Tetragonal ZrPt5Cu2 from first principles

The starting structure is a calculated one from the Alexandria database (agm005962013).

Our DFT code relaxed the cell in r2SCAN, with our DFT code's soft PAW datasets, plane waves to 500 eV, Gaussian smearing of 0.1 eV. A copy was also relaxed with the hybrid HSE06 (our DFT code), PBEsol (our DFT code) and the machine-learned potential SevenNet-l3i5.

Computing times, on virtual CPUs of a shared AMD EPYC server
Method | k-points | One run
r2SCAN (our DFT code) | 10×10×10 | 94 s on 1 CPU
PBEsol (our DFT code) | 10×10×10 | 61 s on 1 CPU
OFR2 (VASP) | 10×10×10 | not given
r2SCAN (our DFT code, second run) | 10×10×10 | 59 s on 1 CPU
HSE06 (our DFT code) | 8×8×8 | 56 s on 12 CPUs
SevenNet-l3i5 | n/a | under 1 s on 1 CPU
One run is the wall time to compute the 8-atom cell from scratch, at fixed geometry with those k-points, plus any analysis of its bands, orbitals and charges, which differs between methods.

HSE06 tends to make a metal's bands too wide and its moments too large, so a GGA is often nearer to measurement. The density of states is a broadened average over interpolated bands, and can be 20% or more from the value at the Fermi level itself.

{"space_group": "I4/mmm (No. 139)", "abc_angstrom": [4.038, 4.038, 14.59], "angles": [90, 90, 90], "sites": [["Cu", "4e", 0, 0, 0.251], ["Zr", "2a", 0, 0, 0], ["Pt", "2b", 0, 0, 0.5], ["Pt", "8g", 0, 0.5, 0.1348]]}

Property | Method and value
Formation energy (eV/atom) | r2SCAN gives −0.634, HSE06 gives −0.709, PBEsol gives −0.588, SevenNet-l3i5 gives −0.608
Volume per atom (Å³) | r2SCAN gives 14.87, HSE06 gives 14.87, PBEsol gives 14.61, SevenNet-l3i5 gives 15.13
Bulk modulus (GPa) | r2SCAN gives 224, HSE06 gives 213, PBEsol gives 235, SevenNet-l3i5 gives 198
Density of states at E_F (states/eV per atom) | r2SCAN gives 0.44, HSE06 gives 0.26, PBEsol gives 0.50
Shear modulus (GPa) | r2SCAN gives 82, HSE06 gives 77, PBEsol gives 89, SevenNet-l3i5 gives 70
Debye temperature from elasticity (K) | r2SCAN gives 301, HSE06 gives 292, PBEsol gives 312, SevenNet-l3i5 gives 279
Highest phonon at Γ (cm⁻¹) | HSE06 gives 214, PBEsol gives 223, SevenNet-l3i5 gives 199

It has no band gap in r2SCAN, and the states at the Fermi level are mainly Pt d. It has none in HSE06 either. The force field EAM disagrees on the shear modulus, giving 35 GPa.

At 0 K, PBEsol finds no imaginary vibration at the zone centre.